Ba2TiTaO6 (Fm-3m)

Ba2TiTaO6 was modelled from Ca2BiTaO6 (I4/m; itself made from SrTiO3 by substitution) by replacing Bi by Ti, then replacing Ca by Ba.

Structure relaxed by PBEsol in the program VASP. Relaxed separately: the machine-learned potential MACE-MPA-0.

Computing times, on virtual CPUs of a shared server
Method | k-points | One run
PBEsol (VASP) | 8×8×8 | 3.8 min on 1 CPU
r2SCAN (VASP) | 8×8×8 | 5.5 min on 2 CPUs
MACE-MPA-0 | n/a | under 1 s on 1 CPU
One run is the wall time to compute the 10-atom cell from scratch, at fixed geometry with those k-points, plus any analysis of its bands, orbitals and charges, which differs between methods.

The density of states is a broadened average over interpolated bands, and can be 20% or more from the value at the Fermi level itself.

The crystal is cubic (Fm-3m). Its primitive cell in POSCAR format:
Ba2TiTaO6
1.0
-2.856 2.856 4.0391
2.856 -2.856 4.0391
2.856 2.856 -4.0391
O Ba Ta Ti
6 2 1 1
Direct
0.7501 0.2499 0
0.2499 0.2499 0.4998
0.7501 0.7501 0.5002
0.2499 0.7501 0
0.7501 0.7501 0
0.2499 0.2499 0
0.75 0.25 0.5
0.25 0.75 0.5
0 0 0
0.5 0.5 0

Method | Formation energy (eV/atom) | Volume per atom (Å³) | Bulk modulus (GPa) | Density of states at E_F (states/eV per atom)
PBEsol | −3.153 | 13.18 | n/a | 0.22
MACE-MPA-0 | −3.165 | 13.76 | 153 | n/a

It has no band gap in PBEsol, and the states at the Fermi level are mainly Ti d and Ta d.

At 0 K, MACE-MPA-0 finds no imaginary vibration in a supercell of 80 atoms.